Relaxed structures: Ta2Nb3N5

In Ta2Nb3N5, every N atom was replaced by C or P. Each began in the structure of Ta2Nb3N5, and the atoms and the lattice relaxed within its symmetry.

Ta2Nb3C5 (P-6m2), relaxed in PBE (SIESTA):
{"group": "P-6m2", "cell": {"a": 3.058, "c": 14.404}, "sites": [["C", "1d", "1/3", "2/3", 0.5], ["C", "2h", "1/3", "2/3", 0.1007], ["C", "2h", "1/3", "2/3", 0.2992], ["Nb", "1e", "2/3", "1/3", 0], ["Nb", "2i", "2/3", "1/3", 0.4001], ["Ta", "2i", "2/3", "1/3", 0.2001]]}

Ta2Nb3P5 (P-6m2), relaxed in PBE (SIESTA):
{"group": "P-6m2", "cell": {"a": 3.33, "c": 16.707}, "sites": [["Nb", "1e", "2/3", "1/3", 0], ["Nb", "2i", "2/3", "1/3", 0.3999], ["P", "1d", "1/3", "2/3", 0.5], ["P", "2h", "1/3", "2/3", 0.1001], ["P", "2h", "1/3", "2/3", 0.2998], ["Ta", "2i", "2/3", "1/3", 0.1999]]}

Ta2Nb3C5 (P-6m2), held on the lattice of Ta2Nb3N5, relaxed in PBE (SIESTA):
{"group": "P-6m2", "cell": {"a": 2.961, "c": 14.47}, "sites": [["C", "1d", "1/3", "2/3", 0.5], ["C", "2h", "1/3", "2/3", 0.1005], ["C", "2h", "1/3", "2/3", 0.2995], ["Nb", "1e", "2/3", "1/3", 0], ["Nb", "2i", "2/3", "1/3", 0.4], ["Ta", "2i", "2/3", "1/3", 0.2]]}
